Magnetic moments of Sr2Mn3O5 (C2/m)

The starting structure is that of Sr2Cu3O5 (Immm), with Cu replaced by Mn.

VASP relaxed the atoms and the lattice in PBE+U, with PBE PAW potentials (O, Mn_pv, Sr_sv), a 520 eV cutoff, Gaussian smearing of 0.05 eV, U = 3.9 eV on Mn d and 4×4×4 k-points along the computed cell's own vectors. r2SCAN was run once at that geometry, with no U, from the same starting spins. The spins are collinear and spin–orbit coupling is left out, so no moment has an orbital part. An atom's moment is the part within a sphere round it, so the atoms' moments needn't add up to the cell's. In a test, such moments on V to Ni lay typically 0.2 to 0.4 μB from measured ordered moments. In a test, a search of spin orders like the one below ended with antiparallel spins for three in four known antiferromagnets, and with parallel ones for seven in eight ferromagnets.

Computing times, on virtual CPUs of a shared Intel Xeon server
Method | k-points | Work | Runs | Total CPU time
PBE+U (VASP) | 4×4×4 | 1 cell of 20 atoms, relaxed | 14 | 4.1 h
r2SCAN (VASP) | 4×4×4 | 1 cell of 20 atoms, fixed geometry | 1 | 43 min
A total includes any relaxation, mostly from another method's geometry, and further runs for band edges, spin states, other properties or references, whose cells and meshes can differ.

The relaxed crystal lies within 0.1 Å of the higher symmetry Immm. In a test of crystals so near a higher symmetry, about one in twenty had stopped over 1 meV per atom short of its minimum. The PBE+U formation energy is against the pure elements, each relaxed by the same method but with no U on Mn. It includes the fitted corrections of Wang et al. (2021) that the Materials Project uses: −0.687 eV for each O and −1.668 eV for each Mn. In a test on known compounds, such values lay typically 0.05 eV per atom from measured enthalpies, and over 0.18 in one case of ten. It doesn't show whether the crystal is stable against other compounds.

The crystal is monoclinic (C2/m). Its 20-atom cell in extended XYZ format, in Å:
20
Lattice="3.4192 -4.3661 0 3.3758 4.3307 0 -1.7096 2.183 9.5999" pbc="T T T"
O 0 0 2.02
O 1.71 -2.183 7.58
O 3.408 -2.192 0
O 1.699 -0.009 5.448
O 3.387 2.157 4.152
O 3.398 -0.018 2.02
O 1.688 2.165 7.58
O 3.387 2.157 0
O 1.677 4.34 5.448
O 3.408 -2.192 4.152
Mn 0 0 0
Mn 1.71 -2.183 5.493
Mn 0 0 4.107
Mn 3.398 -0.018 0
Mn 1.688 2.165 5.493
Mn 3.398 -0.018 4.107
Sr 0 0 7.594
Sr 1.71 -2.183 2.006
Sr 3.398 -0.018 7.594
Sr 1.688 2.165 2.006

Spin moments in μB, in the same order of atoms:
PBE+U: −0.02 −0.02 0.00 0.00 0.00 0.02 0.02 0.00 0.00 0.00 4.43 −4.51 −4.51 −4.43 4.51 4.51 0.00 0.00 0.00 0.00
r2SCAN: −0.01 −0.01 0.00 0.00 0.00 0.01 0.01 0.00 0.00 0.00 4.26 −4.37 −4.37 −4.26 4.37 4.37 0.00 0.00 0.00 0.00

Property | Method and value
Net spin moment of the 20-atom cell | PBE+U gives 0.00 μB, r2SCAN gives 0.00 μB
Formation energy | PBE+U gives −2.353 eV/atom
Volume | PBE+U gives 14.18 Å³ per atom

In PBE+U the state given has antiparallel spins that cancel, and a gap at the computed k-points. Its spins started with sizes of 5 μB on Mn. The cell was doubled to hold this order. The crystal was first relaxed from a start with parallel spins, and two other patterns of signs were then tried at that geometry. The lower lay 9 meV per atom of Mn below the first state, so it was relaxed in its turn and is the one given. The first had parallel spins, with a net moment of 28.50 μB for this cell. So small a difference leaves the true order open. The relaxation kept the symmetry of the atoms and their starting spins. Any distortions of under 0.02 Å were then averaged out. The crystal started in the space group Immm and ended in C2/m. That change may belong to this one state at 0 K, and need not be seen in a sample.